Relaxed structures: NaLi3H4

In NaLi3H4, every Li atom was replaced by K, Rb, Ag or Cs. Each began in the structure of NaLi3H4, and the atoms and the lattice relaxed within its symmetry.

NaLi3H4 (Pmmm), relaxed in r2SCAN (VASP) (doubtful):
{"group": "Pmmm", "cell": {"a": 2.968, "b": 4.247, "c": 6.008}, "sites": [["H", "1e", 0, 0.5, 0], ["H", "1g", 0, 0.5, 0.5], ["H", "2s", 0.5, 0, 0.2778], ["Li", "1c", 0, 0, 0.5], ["Li", "2t", 0.5, 0.5, 0.2641], ["Na", "1a", 0, 0, 0]]}

NaLi3H4 (Pmmm), relaxed in LDA (SIESTA):
{"group": "Pmmm", "cell": {"a": 2.919, "b": 4.18, "c": 5.916}, "sites": [["H", "1e", 0, 0.5, 0], ["H", "1g", 0, 0.5, 0.5], ["H", "2s", 0.5, 0, 0.2789], ["Li", "1c", 0, 0, 0.5], ["Li", "2t", 0.5, 0.5, 0.265], ["Na", "1a", 0, 0, 0]]}

NaK3H4 (Pmmm), relaxed in PBE (VASP):
{"group": "Pmmm", "cell": {"a": 3.857, "b": 5.538, "c": 7.819}, "sites": [["H", "1e", 0, 0.5, 0], ["H", "1g", 0, 0.5, 0.5], ["H", "2s", 0.5, 0, 0.2239], ["K", "1c", 0, 0, 0.5], ["K", "2t", 0.5, 0.5, 0.2401], ["Na", "1a", 0, 0, 0]]}

NaK3H4 (Pmmm), relaxed in LDA (SIESTA):
{"group": "Pmmm", "cell": {"a": 3.72, "b": 5.347, "c": 7.556}, "sites": [["H", "1e", 0, 0.5, 0], ["H", "1g", 0, 0.5, 0.5], ["H", "2s", 0.5, 0, 0.2242], ["K", "1c", 0, 0, 0.5], ["K", "2t", 0.5, 0.5, 0.2413], ["Na", "1a", 0, 0, 0]]}

NaRb3H4 (Pmmm), unstable to distortion according to a learned potential, relaxed in PBE (VASP):
{"group": "Pmmm", "cell": {"a": 4.029, "b": 5.859, "c": 8.26}, "sites": [["H", "1e", 0, 0.5, 0], ["H", "1g", 0, 0.5, 0.5], ["H", "2s", 0.5, 0, 0.2142], ["Na", "1a", 0, 0, 0], ["Rb", "1c", 0, 0, 0.5], ["Rb", "2t", 0.5, 0.5, 0.238]]}

NaRb3H4 (Pmmm), unstable to distortion according to a learned potential, relaxed in LDA (SIESTA):
{"group": "Pmmm", "cell": {"a": 3.878, "b": 5.645, "c": 7.98}, "sites": [["H", "1e", 0, 0.5, 0], ["H", "1g", 0, 0.5, 0.5], ["H", "2s", 0.5, 0, 0.2143], ["Na", "1a", 0, 0, 0], ["Rb", "1c", 0, 0, 0.5], ["Rb", "2t", 0.5, 0.5, 0.2399]]}

NaAg3H4 (Pmmm), unstable to distortion according to a learned potential, relaxed in PBE (VASP):
{"group": "Pmmm", "cell": {"a": 2.985, "b": 4.963, "c": 6.104}, "sites": [["Ag", "1c", 0, 0, 0.5], ["Ag", "2t", 0.5, 0.5, 0.251], ["H", "1e", 0, 0.5, 0], ["H", "1g", 0, 0.5, 0.5], ["H", "2s", 0.5, 0, 0.2749], ["Na", "1a", 0, 0, 0]]}

NaCs3H4 (Pmmm), unstable to distortion according to a learned potential, relaxed in PBE (VASP):
{"group": "Pmmm", "cell": {"a": 4.203, "b": 6.222, "c": 8.786}, "sites": [["Cs", "1c", 0, 0, 0.5], ["Cs", "2t", 0.5, 0.5, 0.2369], ["H", "1e", 0, 0.5, 0], ["H", "1g", 0, 0.5, 0.5], ["H", "2s", 0.5, 0, 0.2027], ["Na", "1a", 0, 0, 0]]}

NaCs3H4 (Pmmm), unstable to distortion according to a learned potential, relaxed in LDA (SIESTA):
{"group": "Pmmm", "cell": {"a": 4.004, "b": 5.943, "c": 8.447}, "sites": [["Cs", "1c", 0, 0, 0.5], ["Cs", "2t", 0.5, 0.5, 0.2407], ["H", "1e", 0, 0.5, 0], ["H", "1g", 0, 0.5, 0.5], ["H", "2s", 0.5, 0, 0.203], ["Na", "1a", 0, 0, 0]]}
